Relaxed structures: CsAu2I3

In CsAu2I3, every I atom was replaced by Cl or Br. Each began in the structure of CsAu2I3, and the atoms and the lattice relaxed within its symmetry.

CsAu2Br3 (Cmcm), held on the lattice of CsAu2I3, relaxed in PBE (Quantum ESPRESSO):
{"group": "Cmcm", "cell": {"a": 11.97, "b": 15.021, "c": 5.686}, "sites": [["Au", "8e", 0.2088, 0, 0], ["Br", "4c", 0, 0.0957, 0.25], ["Br", "8g", 0.2322, 0.3648, 0.25], ["Cs", "4c", 0, 0.2464, 0.75]]}
